Crystal record: Mg4SnGe3N8 (P1)

This crystal was derived from MgGeN2 (Pna21) by replacing 25% of the Ge by Sn in an ordered pattern.

Our DFT code relaxed the cell in r2SCAN, with our DFT code's soft PAW datasets, plane waves to 500 eV, Gaussian smearing of 0.02 eV. That geometry also served for the hybrid HSE06 (our DFT code). A copy was also relaxed with PBEsol (our DFT code).

Computing times, on virtual CPUs of a shared Intel Xeon server
Method | k-points | One run
r2SCAN (our DFT code) | 5×4×5 | 2.4 min on 2 CPUs
PBEsol (our DFT code) | 5×4×5 | 2.8 min on 1 CPU
HSE06 (our DFT code) | 3×2×3 | 2.4 min on 1 CPU
DD-r2SCANH (VASP) | 3×2×3 | not given
HSE06+BSE (VASP) | 5×4×6 | not given
One run is the wall time to compute the 16-atom cell from scratch, at fixed geometry with those k-points, plus any analysis of its bands, orbitals and charges, which differs between methods. One run of DD-r2SCANH (VASP) leaves out the run for its permittivity. The time of a method with +BSE in its name includes its semilocal bands and screening, but not the run whose gap it borrows.

Property | r2SCAN | HSE06 | PBEsol
Band gap (eV) | 2.76 | 3.53 | 2.20
Formation energy (eV/atom) | −0.665 | n/a | −0.605
Volume per atom (Å³) | 12.26 | n/a | 12.31
Mean static permittivity | 9.0 | n/a | 9.6
Bulk modulus (GPa) | n/a | n/a | 146
Harmonic-mean electron mass (m_e) | 0.244 | n/a | 0.223

In r2SCAN the gap is direct; the valence edge is mainly N p. Excitons were added by the Bethe-Salpeter equation (HSE06+BSE, in VASP), on r2SCAN bands moved rigidly to the gap of HSE06. The equation's k-mesh and limited bands can put its refractive index 5% off, or 10% near the absorption edge. HSE06's gap is often 1 to 3 eV too narrow in a wide-gap crystal, and about 1 eV in a thin film, which puts the excitons too low by as much, and an index up to 15% too high. In HSE06+BSE, the mean refractive index at 589 nm is 2.33.

At 0 K, r2SCAN finds no imaginary vibration at the zone centre. Its r2SCAN energy of mixing from MgGeN2 and MgSnN2 in the Pna21 structure is +11 meV/atom.

The crystal is triclinic (P1). Its primitive cell in extended XYZ format, in Å:
16
Lattice="5.6033 -0.0043 -0.0004 -0.0051 6.6803 0.0032 -0.0004 0.0025 5.242" pbc="T T T"
N 0.334 4.053 2.098
N 5.195 2.496 4.526
N 2.411 0.707 4.521
N 3.117 5.984 1.903
N 0.576 0.969 2.101
N 4.981 5.858 4.719
N 2.398 4.298 4.731
N 3.369 2.352 2.114
Mg 0.481 0.827 0.01
Mg 5.091 5.896 2.629
Mg 2.372 4.159 2.627
Mg 3.28 2.463 5.243
Sn 0.421 4.189 0.035
Ge 5.171 2.452 2.677
Ge 2.372 0.839 2.651
Ge 3.214 5.887 0.03